Relaxed structures: HfPd2In

In strained HfPd2In, one In atom in 8 was replaced by Mg, Al or Pb. All runs used one cell of 32 atoms, in which the atoms and the lattice normal to the strained plane relaxed.

HfPd2In (P4/mmm), under +1.6% of biaxial strain in the (001) plane (on the ordered crystal's own axes), relaxed in PBEsol:
{"group": "P4/mmm", "cell": {"a": 3.401, "c": 6.207}, "sites": [["Hf", "1a", 0, 0, 0], ["In", "1b", 0, 0, 0.5], ["Pd", "2h", 0.5, 0.5, 0.2306]]}

Mg substituting for In in HfPd2In (P4/mmm), under +1.6% of biaxial strain in the (001) plane (on the ordered crystal's own axes), 1 in 8, relaxed in PBEsol:
{"group": "I4/mmm", "cell": {"a": 9.62, "c": 12.402}, "sites": [["Hf", "4d", 0, 0.5, 0.25], ["Hf", "4e", 0, 0, 0.2483], ["Hf", "8f", 0.25, 0.25, 0.25], ["In", "2a", 0, 0, 0], ["In", "4c", 0, 0.5, 0], ["In", "8h", 0.2468, 0.2468, 0.5], ["Mg", "2b", 0, 0, 0.5], ["Pd", "16n", 0, 0.2466, 0.3657], ["Pd", "16n", 0, 0.2516, 0.1339]]}

Mg substituting for In in HfPd2In (P4/mmm), under +1.6% of biaxial strain in the (001) plane (on the ordered crystal's own axes), 1 in 8, relaxed in HSE06:
{"group": "I4/mmm", "cell": {"a": 9.62, "c": 12.702}, "sites": [["Hf", "4d", 0, 0.5, 0.25], ["Hf", "4e", 0, 0, 0.2481], ["Hf", "8f", 0.25, 0.25, 0.25], ["In", "2a", 0, 0, 0], ["In", "4c", 0, 0.5, 0], ["In", "8h", 0.2462, 0.2462, 0.5], ["Mg", "2b", 0, 0, 0.5], ["Pd", "16n", 0, 0.2473, 0.3638], ["Pd", "16n", 0, 0.2517, 0.1351]]}

Al substituting for In in HfPd2In (P4/mmm), under +1.6% of biaxial strain in the (001) plane (on the ordered crystal's own axes), 1 in 8, relaxed in PBEsol:
{"group": "I4/mmm", "cell": {"a": 9.62, "c": 12.27}, "sites": [["Al", "2b", 0, 0, 0.5], ["Hf", "4d", 0, 0.5, 0.25], ["Hf", "4e", 0, 0, 0.2522], ["Hf", "8f", 0.25, 0.25, 0.25], ["In", "2a", 0, 0, 0], ["In", "4c", 0, 0.5, 0], ["In", "8h", 0.2456, 0.2456, 0], ["Pd", "16n", 0, 0.2369, 0.3754], ["Pd", "16n", 0, 0.2512, 0.1394]]}

Al substituting for In in HfPd2In (P4/mmm), under +1.6% of biaxial strain in the (001) plane (on the ordered crystal's own axes), 1 in 8, relaxed in HSE06:
{"group": "I4/mmm", "cell": {"a": 9.62, "c": 12.578}, "sites": [["Al", "2b", 0, 0, 0.5], ["Hf", "4d", 0, 0.5, 0.25], ["Hf", "4e", 0, 0, 0.2507], ["Hf", "8f", 0.25, 0.25, 0.25], ["In", "2a", 0, 0, 0], ["In", "4c", 0, 0.5, 0], ["In", "8h", 0.2498, 0.2498, 0.5], ["Pd", "16n", 0, 0.2392, 0.3691], ["Pd", "16n", 0, 0.252, 0.1372]]}

Pb substituting for In in HfPd2In (P4/mmm), under +1.6% of biaxial strain in the (001) plane (on the ordered crystal's own axes), 1 in 8, relaxed in PBEsol:
{"group": "I4/mmm", "cell": {"a": 9.62, "c": 12.483}, "sites": [["Hf", "4d", 0, 0.5, 0.25], ["Hf", "4e", 0, 0, 0.2532], ["Hf", "8f", 0.25, 0.25, 0.25], ["In", "2a", 0, 0, 0], ["In", "4c", 0, 0.5, 0], ["In", "8h", 0.2486, 0.2486, 0], ["Pb", "2b", 0, 0, 0.5], ["Pd", "16n", 0, 0.247, 0.1353], ["Pd", "16n", 0, 0.2594, 0.3626]]}

Pb substituting for In in HfPd2In (P4/mmm), under +1.6% of biaxial strain in the (001) plane (on the ordered crystal's own axes), 1 in 8, relaxed in HSE06:
{"group": "I4/mmm", "cell": {"a": 9.62, "c": 12.774}, "sites": [["Hf", "4d", 0, 0.5, 0.25], ["Hf", "4e", 0, 0, 0.2545], ["Hf", "8f", 0.25, 0.25, 0.25], ["In", "2a", 0, 0, 0], ["In", "4c", 0, 0.5, 0], ["In", "8h", 0.2462, 0.2462, 0], ["Pb", "2b", 0, 0, 0.5], ["Pd", "16n", 0, 0.2458, 0.1382], ["Pd", "16n", 0, 0.2597, 0.3629]]}
